Monoclinic MgHg4SSeTe3 from first principles

MgHg4SSeTe3 was modelled from Cd5SSeTe3 (Cm; itself made from CdTe by substitution) by replacing 80% of the Cd by Hg in an ordered pattern, then replacing Cd by Mg.

Our DFT code relaxed the cell in r2SCAN, with our DFT code's soft PAW datasets, plane waves to 500 eV, Gaussian smearing of 0.02 eV. That geometry also served for the hybrid HSE06 (VASP). A copy was also relaxed with PBEsol (our DFT code) and the machine-learned potential PET-MAD-S 1.6+D3(BJ).

Computing times, on virtual CPUs of a shared AMD EPYC server
Method | k-points | One run
r2SCAN (our DFT code) | 6×4×6 | 2.4 min on 2 CPUs
PBEsol (our DFT code) | 6×4×6 | 2.5 min on 1 CPU
r2SCAN+D3(BJ)-ATM (our DFT code) | 6×4×6 | 2.4 min on 1 CPU
HSE06 (VASP) | 3×3×3 | not given
HISS (our DFT code) | 4×3×4 | 81 s on 4 CPUs
PET-MAD-S 1.6+D3(BJ) | n/a | under 1 s on 1 CPU
One run is the wall time to compute the 10-atom cell from scratch, at fixed geometry with those k-points, plus any analysis of its bands, orbitals and charges, which differs between methods. Semilocal runs correct the energies, forces and stresses of HISS (our DFT code) for a coarse k-mesh, and a single run's time leaves them out.

Spin-orbit coupling is left out of the properties listed below, though the crystal holds Hg and Te. The formation energy's elemental references include the S8 molecule.

Property | r2SCAN | HSE06 | PBEsol | PET-MAD-S 1.6+D3(BJ)
Band gap (eV) | 0.00 | 0.22 | 0.00 | n/a
Formation energy (eV/atom) | −0.432 | n/a | −0.350 | −0.437
Volume per atom (Å³) | 31.44 | n/a | 30.70 | 30.95
Bulk modulus (GPa) | n/a | n/a | 44 | 44
Shear modulus (GPa) | n/a | n/a | 14 | 13
Debye temperature from elasticity (K) | n/a | n/a | 151 | 147

It has no band gap in r2SCAN. The hybrid HISS in our DFT code disagrees on the band gap, giving 0.56 eV.

At 0 K, r2SCAN finds no imaginary vibration at the zone centre.

The crystal is monoclinic (Cm). Its primitive cell in extended XYZ format, in Å:
10
Lattice="0 4.4696 0 -1.7217 0 6.0382 9.9243 -2.2348 6.0451" pbc="T T T"
S 5.131 0 6.232
Se 4.051 2.235 2.844
Hg 8.236 2.235 11.879
Hg 6.757 0 8.301
Hg 2.798 0 7.447
Hg 1.435 2.235 3.527
Mg 5.368 2.235 5.093
Te 1.038 0 5.203
Te 9.467 0 7.511
Te 6.225 2.235 9.932

Mg has 2 S at 2.52, 1 Se at 2.61 and 1 Te at 2.84 Å.